Relaxed structures: CdZn3Se4

In CdZn3Se4, every Se atom was replaced by O or S. Each began in the structure of CdZn3Se4, and the atoms and the lattice relaxed within its symmetry.

CdZn3Se4 (P-4m2), relaxed in r2SCAN (our DFT code):
{"group": "P-4m2", "cell": {"a": 4.073, "c": 11.648}, "sites": [["Cd", "1a", 0, 0, 0], ["Se", "2g", 0, 0.5, 0.1431], ["Se", "2g", 0, 0.5, 0.6192], ["Zn", "1d", 0, 0, 0.5], ["Zn", "2f", 0.5, 0.5, 0.2616]]}

CdZn3Se4 (P-4m2), relaxed in LDA (Quantum ESPRESSO):
{"group": "P-4m2", "cell": {"a": 4.001, "c": 11.427}, "sites": [["Cd", "1a", 0, 0, 0], ["Se", "2g", 0, 0.5, 0.143], ["Se", "2g", 0, 0.5, 0.6193], ["Zn", "1d", 0, 0, 0.5], ["Zn", "2f", 0.5, 0.5, 0.2613]]}

CdZn3Se4 (P-4m2), relaxed in TM (VASP):
{"group": "P-4m2", "cell": {"a": 4.044, "c": 11.673}, "sites": [["Cd", "1a", 0, 0, 0], ["Se", "2g", 0, 0.5, 0.1435], ["Se", "2g", 0, 0.5, 0.6193], ["Zn", "1d", 0, 0, 0.5], ["Zn", "2f", 0.5, 0.5, 0.2612]]}

CdZn3O4 (P-4m2), relaxed in r2SCAN (our DFT code):
{"group": "P-4m2", "cell": {"a": 3.29, "c": 9.453}, "sites": [["Cd", "1a", 0, 0, 0], ["O", "2g", 0, 0.5, 0.1519], ["O", "2g", 0, 0.5, 0.616], ["Zn", "1d", 0, 0, 0.5], ["Zn", "2f", 0.5, 0.5, 0.2678]]}

CdZn3O4 (P-4m2), relaxed in LDA (Quantum ESPRESSO):
{"group": "P-4m2", "cell": {"a": 3.242, "c": 9.361}, "sites": [["Cd", "1a", 0, 0, 0], ["O", "2g", 0, 0.5, 0.1521], ["O", "2g", 0, 0.5, 0.6161], ["Zn", "1d", 0, 0, 0.5], ["Zn", "2f", 0.5, 0.5, 0.2677]]}

CdZn3O4 (P-4m2), relaxed in TM (VASP):
{"group": "P-4m2", "cell": {"a": 3.302, "c": 9.539}, "sites": [["Cd", "1a", 0, 0, 0], ["O", "2g", 0, 0.5, 0.1526], ["O", "2g", 0, 0.5, 0.6158], ["Zn", "1d", 0, 0, 0.5], ["Zn", "2f", 0.5, 0.5, 0.2683]]}

CdZn3S4 (P-4m2), relaxed in r2SCAN (our DFT code):
{"group": "P-4m2", "cell": {"a": 3.878, "c": 11.118}, "sites": [["Cd", "1a", 0, 0, 0], ["S", "2g", 0, 0.5, 0.1449], ["S", "2g", 0, 0.5, 0.6186], ["Zn", "1d", 0, 0, 0.5], ["Zn", "2f", 0.5, 0.5, 0.2628]]}

CdZn3S4 (P-4m2), relaxed in LDA (Quantum ESPRESSO):
{"group": "P-4m2", "cell": {"a": 3.809, "c": 10.914}, "sites": [["Cd", "1a", 0, 0, 0], ["S", "2g", 0, 0.5, 0.1448], ["S", "2g", 0, 0.5, 0.6187], ["Zn", "1d", 0, 0, 0.5], ["Zn", "2f", 0.5, 0.5, 0.2626]]}

CdZn3S4 (P-4m2), held on the lattice of CdZn3Se4, relaxed in r2SCAN (our DFT code):
{"group": "P-4m2", "cell": {"a": 4.073, "c": 11.648}, "sites": [["Cd", "1a", 0, 0, 0], ["S", "2g", 0, 0.5, 0.1438], ["S", "2g", 0, 0.5, 0.6189], ["Zn", "1d", 0, 0, 0.5], ["Zn", "2f", 0.5, 0.5, 0.2622]]}

CdZn3S4 (P-4m2), held on the lattice of CdZn3Se4, relaxed in PBEsol (our DFT code):
{"group": "P-4m2", "cell": {"a": 4.049, "c": 11.561}, "sites": [["Cd", "1a", 0, 0, 0], ["S", "2g", 0, 0.5, 0.1432], ["S", "2g", 0, 0.5, 0.6191], ["Zn", "1d", 0, 0, 0.5], ["Zn", "2f", 0.5, 0.5, 0.2617]]}

CdZn3S4 (P-4m2), held on the lattice of CdZn3Se4, relaxed in LDA (Quantum ESPRESSO):
{"group": "P-4m2", "cell": {"a": 4.001, "c": 11.427}, "sites": [["Cd", "1a", 0, 0, 0], ["S", "2g", 0, 0.5, 0.1436], ["S", "2g", 0, 0.5, 0.619], ["Zn", "1d", 0, 0, 0.5], ["Zn", "2f", 0.5, 0.5, 0.2618]]}
